Relaxed structures: Co4Pt3

In Co4Pt3, every Pt atom was replaced by Ni or Cu. Each began in the structure of Co4Pt3, and the atoms and the lattice relaxed within its symmetry.

Co4Pt3 (I4/mmm), spin-polarized, relaxed in PBEsol:
{"group": "I4/mmm", "cell": {"a": 2.657, "c": 24.946}, "sites": [["Co", "4e", 0, 0, 0.1352], ["Co", "4e", 0, 0, 0.4262], ["Pt", "2a", 0, 0, 0], ["Pt", "4e", 0, 0, 0.2923]]}

Co4Ni3 (I4/mmm), spin-polarized, relaxed in r2SCAN:
{"group": "I4/mmm", "cell": {"a": 2.474, "c": 24.388}, "sites": [["Co", "4e", 0, 0, 0.1429], ["Co", "4e", 0, 0, 0.4279], ["Ni", "2a", 0, 0, 0], ["Ni", "4e", 0, 0, 0.286]]}

Co4Cu3 (I4/mmm), held on the lattice of Co4Pt3, spin-polarized, relaxed in r2SCAN:
{"group": "I4/mmm", "cell": {"a": 2.684, "c": 25.011}, "sites": [["Co", "4e", 0, 0, 0.1397], ["Co", "4e", 0, 0, 0.4264], ["Cu", "2a", 0, 0, 0], ["Cu", "4e", 0, 0, 0.2864]]}

Co4Cu3 (I4/mmm), held on the lattice of Co4Pt3, spin-polarized, relaxed in PBEsol:
{"group": "I4/mmm", "cell": {"a": 2.657, "c": 24.946}, "sites": [["Co", "4e", 0, 0, 0.1361], ["Co", "4e", 0, 0, 0.4253], ["Cu", "2a", 0, 0, 0], ["Cu", "4e", 0, 0, 0.2881]]}
